Relaxed structures: Hf2ZrTiO8

One point defect at a time was put into Hf2ZrTiO8: Hf vacancy; Ti-on-Hf antisite. The perfect cell has 36 atoms. Its lattice was held, and the atoms relaxed.

Hf2ZrTiO8 (C2/m), relaxed in PBE (VASP):
{"group": "C2/m", "cell": {"a": 9.6, "b": 6.356, "c": 4.825, "beta": 90.04}, "sites": [["Hf", "4f", 0.25, 0.25, 0.5], ["O", "4i", 0.1485, 0.5, 0.6846], ["O", "4i", 0.1522, 0, 0.7081], ["O", "8j", 0.096, 0.2361, 0.1908], ["Ti", "2a", 0, 0, 0], ["Zr", "2b", 0, 0.5, 0]]}

A neutral Hf vacancy in Hf2ZrTiO8 (C2/m), 36-atom cell, spin-polarized, relaxed in PBE (VASP):
35
Lattice="-4.7983 -3.1778 4.8239 4.8015 -3.1778 4.8271 0.0016 6.3557 4.8255" pbc="T T T"
Hf -2.372 -1.592 2.433
O -1.443 0.017 3.405
O 0.92 1.481 3.864
O 0.856 -1.524 3.955
Ti 0.097 -0.121 4.729
Zr 0.001 3.145 4.797
Zr -0.05 -3.187 4.873
Ti 4.742 -3.18 4.893
O 3.799 -1.71 5.714
O -0.966 1.555 5.732
O -0.913 -1.465 5.781
O -0.885 4.85 5.812
O -3.296 -2.93 5.963
O 1.447 0.014 6.216
O 1.357 3.094 6.253
O 1.418 -3.212 6.37
O -3.394 -0.007 6.384
Hf -2.389 1.56 7.182
Hf 2.354 1.691 7.198
Hf -2.353 -1.67 7.273
Hf 2.347 -1.558 7.27
O 3.355 0 8.089
O -1.342 -3.102 8.163
O -1.443 0.023 8.238
O 3.583 2.949 8.244
O -1.462 3.156 8.166
O 0.951 -1.552 8.742
O 0.955 1.541 8.721
O -3.914 1.698 8.688
O 0.967 -4.852 8.783
Zr -0.049 -3.158 9.671
Ti -0.058 0.096 9.726
O -0.872 1.459 10.52
O -0.932 -1.481 10.571
O 1.466 0.023 11.059

A neutral Ti-on-Hf antisite in Hf2ZrTiO8 (C2/m), 36-atom cell, relaxed in PBE (VASP):
36
Lattice="-4.7983 -3.1778 4.8239 4.8015 -3.1778 4.8271 0.0016 6.3557 4.8255" pbc="T T T"
O -1.481 0.015 3.423
O 0.911 -1.474 3.901
O 0.918 1.509 3.913
Zr -0.006 -3.161 4.818
Ti 0.043 -0.043 4.77
Zr -0.028 3.178 4.847
Ti -4.665 -3.214 4.943
O -0.951 4.875 5.738
O 3.873 -1.677 5.784
O -0.929 -1.505 5.756
O -0.935 1.55 5.76
O -3.345 -3.208 6.249
O 1.447 0.023 6.243
O 1.407 -3.161 6.362
O -3.381 -0.026 6.352
O 1.438 3.288 6.363
Hf 2.401 -1.569 7.243
Hf -2.39 1.567 7.229
Hf 2.344 1.631 7.238
Hf 2.381 -4.754 7.251
Hf -2.381 -1.622 7.262
O -1.469 -3.273 8.122
O 3.345 0.044 8.138
O -1.448 3.182 8.134
O -1.484 -0.006 8.25
O 3.271 3.279 8.181
O 0.887 -1.496 8.743
O 0.89 1.509 8.742
O -3.903 1.707 8.724
O 0.927 -4.852 8.759
Zr -0.038 -3.227 9.675
Ti 0.02 -0.052 9.67
O -0.95 -1.499 10.573
O -0.978 1.534 10.628
O 1.426 0.009 11.063
Ti -2.246 1.503 12.049
